Relaxed structures: TaNbMoRh

In TaNbMoRh, every Nb atom was replaced by Ti, Hf or W. Each began in the structure of TaNbMoRh, and the atoms and the lattice relaxed within its symmetry.

TaNbMoRh (P4mm), relaxed in PBEsol (our DFT code):
{"group": "P4mm", "cell": {"a": 3.197, "c": 6.255}, "sites": [["Mo", "1b", 0.5, 0.5, 0.246], ["Nb", "1a", 0, 0, 0.4895], ["Rh", "1b", 0.5, 0.5, 0.7487], ["Ta", "1a", 0, 0, 0.9996]]}

TaNbMoRh (P4mm), relaxed in optB88-vdW (VASP):
{"group": "P4mm", "cell": {"a": 3.23, "c": 6.316}, "sites": [["Mo", "1b", 0.5, 0.5, 0.246], ["Nb", "1a", 0, 0, 0.4893], ["Rh", "1b", 0.5, 0.5, 0.7488], ["Ta", "1a", 0, 0, 0.9997]]}

TaNbMoRh (P4mm), relaxed in vdW-DF3-opt2 (Quantum ESPRESSO):
{"group": "P4mm", "cell": {"a": 3.211, "c": 6.282}, "sites": [["Mo", "1b", 0.5, 0.5, 0.2459], ["Nb", "1a", 0, 0, 0.4893], ["Rh", "1b", 0.5, 0.5, 0.7488], ["Ta", "1a", 0, 0, 0.9999]]}

TaNbMoRh (P4mm), relaxed in SCAN (VASP):
{"group": "P4mm", "cell": {"a": 3.204, "c": 6.299}, "sites": [["Mo", "1b", 0.5, 0.5, 0.2442], ["Nb", "1a", 0, 0, 0.4893], ["Rh", "1b", 0.5, 0.5, 0.7519], ["Ta", "1a", 0, 0, 0.9984]]}

TaNbMoRh (P4mm), relaxed in HSEsol (our DFT code):
{"group": "P4mm", "cell": {"a": 3.18, "c": 6.254}, "sites": [["Mo", "1b", 0.5, 0.5, 0.2462], ["Nb", "1a", 0, 0, 0.4886], ["Rh", "1b", 0.5, 0.5, 0.7485], ["Ta", "1a", 0, 0, 0.0005]]}

TaNbMoRh (P4mm), relaxed in HSE06 (our DFT code):
{"group": "P4mm", "cell": {"a": 3.202, "c": 6.295}, "sites": [["Mo", "1b", 0.5, 0.5, 0.2463], ["Nb", "1a", 0, 0, 0.4884], ["Rh", "1b", 0.5, 0.5, 0.7486], ["Ta", "1a", 0, 0, 0.0006]]}

TaTiMoRh (P4mm), relaxed in PBEsol (our DFT code):
{"group": "P4mm", "cell": {"a": 3.149, "c": 6.228}, "sites": [["Mo", "1b", 0.5, 0.5, 0.249], ["Rh", "1b", 0.5, 0.5, 0.7429], ["Ta", "1a", 0, 0, 0.0009], ["Ti", "1a", 0, 0, 0.491]]}

TaTiMoRh (P4mm), relaxed in optB88-vdW (VASP):
{"group": "P4mm", "cell": {"a": 3.182, "c": 6.286}, "sites": [["Mo", "1b", 0.5, 0.5, 0.249], ["Rh", "1b", 0.5, 0.5, 0.7424], ["Ta", "1a", 0, 0, 0.0014], ["Ti", "1a", 0, 0, 0.491]]}

TaTiMoRh (P4mm), relaxed in vdW-DF3-opt2 (Quantum ESPRESSO):
{"group": "P4mm", "cell": {"a": 3.163, "c": 6.253}, "sites": [["Mo", "1b", 0.5, 0.5, 0.249], ["Rh", "1b", 0.5, 0.5, 0.7425], ["Ta", "1a", 0, 0, 0.0014], ["Ti", "1a", 0, 0, 0.491]]}

TaTiMoRh (P4mm), relaxed in SCAN (VASP):
{"group": "P4mm", "cell": {"a": 3.15, "c": 6.244}, "sites": [["Mo", "1b", 0.5, 0.5, 0.2475], ["Rh", "1b", 0.5, 0.5, 0.7436], ["Ta", "1a", 0, 0, 0.0012], ["Ti", "1a", 0, 0, 0.4916]]}

TaTiMoRh (P4mm), relaxed in HSEsol (our DFT code):
{"group": "P4mm", "cell": {"a": 3.135, "c": 6.225}, "sites": [["Mo", "1b", 0.5, 0.5, 0.2485], ["Rh", "1b", 0.5, 0.5, 0.743], ["Ta", "1a", 0, 0, 0.0027], ["Ti", "1a", 0, 0, 0.4896]]}

TaTiMoRh (P4mm), relaxed in HSE06 (our DFT code):
{"group": "P4mm", "cell": {"a": 3.158, "c": 6.272}, "sites": [["Mo", "1b", 0.5, 0.5, 0.2481], ["Rh", "1b", 0.5, 0.5, 0.7434], ["Ta", "1a", 0, 0, 0.003], ["Ti", "1a", 0, 0, 0.4893]]}

TaHfMoRh (P4mm), relaxed in PBEsol (our DFT code):
{"group": "P4mm", "cell": {"a": 3.222, "c": 6.386}, "sites": [["Hf", "1a", 0, 0, 0.4954], ["Mo", "1b", 0.5, 0.5, 0.2353], ["Rh", "1b", 0.5, 0.5, 0.7503], ["Ta", "1a", 0, 0, 0.0028]]}

TaHfMoRh (P4mm), relaxed in optB88-vdW (VASP):
{"group": "P4mm", "cell": {"a": 3.255, "c": 6.443}, "sites": [["Hf", "1a", 0, 0, 0.4957], ["Mo", "1b", 0.5, 0.5, 0.2354], ["Rh", "1b", 0.5, 0.5, 0.749], ["Ta", "1a", 0, 0, 0.0037]]}

TaHfMoRh (P4mm), relaxed in vdW-DF3-opt2 (Quantum ESPRESSO):
{"group": "P4mm", "cell": {"a": 3.234, "c": 6.405}, "sites": [["Hf", "1a", 0, 0, 0.4955], ["Mo", "1b", 0.5, 0.5, 0.2357], ["Rh", "1b", 0.5, 0.5, 0.7493], ["Ta", "1a", 0, 0, 0.0034]]}

TaHfMoRh (P4mm), relaxed in SCAN (VASP):
{"group": "P4mm", "cell": {"a": 3.221, "c": 6.378}, "sites": [["Hf", "1a", 0, 0, 0.4965], ["Mo", "1b", 0.5, 0.5, 0.2351], ["Rh", "1b", 0.5, 0.5, 0.7489], ["Ta", "1a", 0, 0, 0.0033]]}

TaHfMoRh (P4mm), relaxed in HSEsol (our DFT code):
{"group": "P4mm", "cell": {"a": 3.213, "c": 6.391}, "sites": [["Hf", "1a", 0, 0, 0.4949], ["Mo", "1b", 0.5, 0.5, 0.2342], ["Rh", "1b", 0.5, 0.5, 0.7502], ["Ta", "1a", 0, 0, 0.0044]]}

TaHfMoRh (P4mm), relaxed in HSE06 (our DFT code):
{"group": "P4mm", "cell": {"a": 3.236, "c": 6.443}, "sites": [["Hf", "1a", 0, 0, 0.4947], ["Mo", "1b", 0.5, 0.5, 0.2337], ["Rh", "1b", 0.5, 0.5, 0.7504], ["Ta", "1a", 0, 0, 0.005]]}

TaWMoRh (P4mm), unstable to distortion according to a learned potential, relaxed in PBEsol (our DFT code):
{"group": "P4mm", "cell": {"a": 3.176, "c": 6.174}, "sites": [["Mo", "1b", 0.5, 0.5, 0.2517], ["Rh", "1b", 0.5, 0.5, 0.7504], ["Ta", "1a", 0, 0, 0.9966], ["W", "1a", 0, 0, 0.485]]}

TaWMoRh (P4mm), unstable to distortion according to a learned potential, relaxed in optB88-vdW (VASP):
{"group": "P4mm", "cell": {"a": 3.208, "c": 6.247}, "sites": [["Mo", "1b", 0.5, 0.5, 0.2518], ["Rh", "1b", 0.5, 0.5, 0.7516], ["Ta", "1a", 0, 0, 0.9965], ["W", "1a", 0, 0, 0.484]]}

TaWMoRh (P4mm), unstable to distortion according to a learned potential, relaxed in vdW-DF3-opt2 (Quantum ESPRESSO):
{"group": "P4mm", "cell": {"a": 3.189, "c": 6.207}, "sites": [["Mo", "1b", 0.5, 0.5, 0.2515], ["Rh", "1b", 0.5, 0.5, 0.7511], ["Ta", "1a", 0, 0, 0.9968], ["W", "1a", 0, 0, 0.4844]]}

TaWMoRh (P4mm), unstable to distortion according to a learned potential, relaxed in SCAN (VASP):
{"group": "P4mm", "cell": {"a": 3.172, "c": 6.174}, "sites": [["Mo", "1b", 0.5, 0.5, 0.2528], ["Rh", "1b", 0.5, 0.5, 0.753], ["Ta", "1a", 0, 0, 0.994], ["W", "1a", 0, 0, 0.484]]}

TaWMoRh (P4mm), unstable to distortion according to a learned potential, relaxed in HSEsol (our DFT code):
{"group": "P4mm", "cell": {"a": 3.16, "c": 6.166}, "sites": [["Mo", "1b", 0.5, 0.5, 0.2525], ["Rh", "1b", 0.5, 0.5, 0.7512], ["Ta", "1a", 0, 0, 0.9966], ["W", "1a", 0, 0, 0.4836]]}

TaWMoRh (P4mm), unstable to distortion according to a learned potential, relaxed in HSE06 (our DFT code):
{"group": "P4mm", "cell": {"a": 3.179, "c": 6.21}, "sites": [["Mo", "1b", 0.5, 0.5, 0.2527], ["Rh", "1b", 0.5, 0.5, 0.7515], ["Ta", "1a", 0, 0, 0.9966], ["W", "1a", 0, 0, 0.4831]]}

TaHfMoRh (P4mm), held on the lattice of TaNbMoRh, relaxed in r2SCAN (our DFT code):
{"group": "P4mm", "cell": {"a": 3.216, "c": 6.304}, "sites": [["Hf", "1a", 0, 0, 0.4958], ["Mo", "1b", 0.5, 0.5, 0.2359], ["Rh", "1b", 0.5, 0.5, 0.7495], ["Ta", "1a", 0, 0, 0.0026]]}

TaHfMoRh (P4mm), held on the lattice of TaNbMoRh, relaxed in PBEsol (our DFT code):
{"group": "P4mm", "cell": {"a": 3.197, "c": 6.255}, "sites": [["Hf", "1a", 0, 0, 0.4958], ["Mo", "1b", 0.5, 0.5, 0.2365], ["Rh", "1b", 0.5, 0.5, 0.7494], ["Ta", "1a", 0, 0, 0.0021]]}

TaHfMoRh (P4mm), held on the lattice of TaNbMoRh, relaxed in optB88-vdW (VASP):
{"group": "P4mm", "cell": {"a": 3.23, "c": 6.316}, "sites": [["Hf", "1a", 0, 0, 0.496], ["Mo", "1b", 0.5, 0.5, 0.2365], ["Rh", "1b", 0.5, 0.5, 0.7484], ["Ta", "1a", 0, 0, 0.0029]]}

TaHfMoRh (P4mm), held on the lattice of TaNbMoRh, relaxed in vdW-DF3-opt2 (Quantum ESPRESSO):
{"group": "P4mm", "cell": {"a": 3.211, "c": 6.282}, "sites": [["Hf", "1a", 0, 0, 0.4959], ["Mo", "1b", 0.5, 0.5, 0.2367], ["Rh", "1b", 0.5, 0.5, 0.7486], ["Ta", "1a", 0, 0, 0.0027]]}

TaHfMoRh (P4mm), held on the lattice of TaNbMoRh, relaxed in SCAN (VASP):
{"group": "P4mm", "cell": {"a": 3.204, "c": 6.3}, "sites": [["Hf", "1a", 0, 0, 0.4967], ["Mo", "1b", 0.5, 0.5, 0.2359], ["Rh", "1b", 0.5, 0.5, 0.7484], ["Ta", "1a", 0, 0, 0.0028]]}

TaHfMoRh (P4mm), held on the lattice of TaNbMoRh, relaxed in HSEsol (our DFT code):
{"group": "P4mm", "cell": {"a": 3.18, "c": 6.254}, "sites": [["Hf", "1a", 0, 0, 0.4953], ["Mo", "1b", 0.5, 0.5, 0.2355], ["Rh", "1b", 0.5, 0.5, 0.7494], ["Ta", "1a", 0, 0, 0.0036]]}

TaHfMoRh (P4mm), held on the lattice of TaNbMoRh, relaxed in HSE06 (our DFT code):
{"group": "P4mm", "cell": {"a": 3.202, "c": 6.294}, "sites": [["Hf", "1a", 0, 0, 0.4953], ["Mo", "1b", 0.5, 0.5, 0.2351], ["Rh", "1b", 0.5, 0.5, 0.7495], ["Ta", "1a", 0, 0, 0.004]]}
